Relaxed structures: Cu6ZnGe

Biaxial strain was applied to Cu6ZnGe in the (0001) plane. Positive strain is tensile. Indices refer to the conventional cell of the ordered crystal (P-6m2). The atoms and the rest of the lattice relaxed, so that the only stress is the imposed one.

Cu6ZnGe (P-6m2), relaxed in PBEsol (GPAW):
{"group": "P-6m2", "cell": {"a": 5.157, "c": 4.191}, "sites": [["Cu", "3j", 0.3322, 0.1661, 0], ["Cu", "3k", 0.1648, 0.3297, 0.5], ["Ge", "1c", "1/3", "2/3", 0], ["Zn", "1f", "2/3", "1/3", 0.5]]}

Cu6ZnGe (P-6m2), -1.6% biaxial strain in the (0001) plane, relaxed in PBEsol (GPAW):
{"group": "P-6m2", "cell": {"a": 5.075, "c": 4.238}, "sites": [["Cu", "3j", 0.3323, 0.1661, 0], ["Cu", "3k", 0.165, 0.33, 0.5], ["Ge", "1c", "1/3", "2/3", 0], ["Zn", "1f", "2/3", "1/3", 0.5]]}

Cu6ZnGe (P-6m2), -0.8% biaxial strain in the (0001) plane, relaxed in PBEsol (GPAW):
{"group": "P-6m2", "cell": {"a": 5.116, "c": 4.214}, "sites": [["Cu", "3j", 0.3322, 0.1661, 0], ["Cu", "3k", 0.1649, 0.3298, 0.5], ["Ge", "1c", "1/3", "2/3", 0], ["Zn", "1f", "2/3", "1/3", 0.5]]}

Cu6ZnGe (P-6m2), +0.8% biaxial strain in the (0001) plane, relaxed in PBEsol (GPAW):
{"group": "P-6m2", "cell": {"a": 5.199, "c": 4.167}, "sites": [["Cu", "3j", 0.3321, 0.166, 0], ["Cu", "3k", 0.1648, 0.3295, 0.5], ["Ge", "1c", "1/3", "2/3", 0], ["Zn", "1f", "2/3", "1/3", 0.5]]}

Cu6ZnGe (P-6m2), +1.6% biaxial strain in the (0001) plane, relaxed in PBEsol (GPAW):
{"group": "P-6m2", "cell": {"a": 5.24, "c": 4.144}, "sites": [["Cu", "3j", 0.332, 0.166, 0], ["Cu", "3k", 0.1647, 0.3294, 0.5], ["Ge", "1c", "1/3", "2/3", 0], ["Zn", "1f", "2/3", "1/3", 0.5]]}

Cu6ZnGe (P-6m2), +1.6% biaxial strain in the (0001) plane, other dimensions held, relaxed in PBEsol (GPAW):
{"group": "P-6m2", "cell": {"a": 5.24, "c": 4.191}, "sites": [["Cu", "3j", 0.332, 0.166, 0], ["Cu", "3k", 0.1646, 0.3292, 0.5], ["Ge", "1c", "1/3", "2/3", 0], ["Zn", "1f", "2/3", "1/3", 0.5]]}
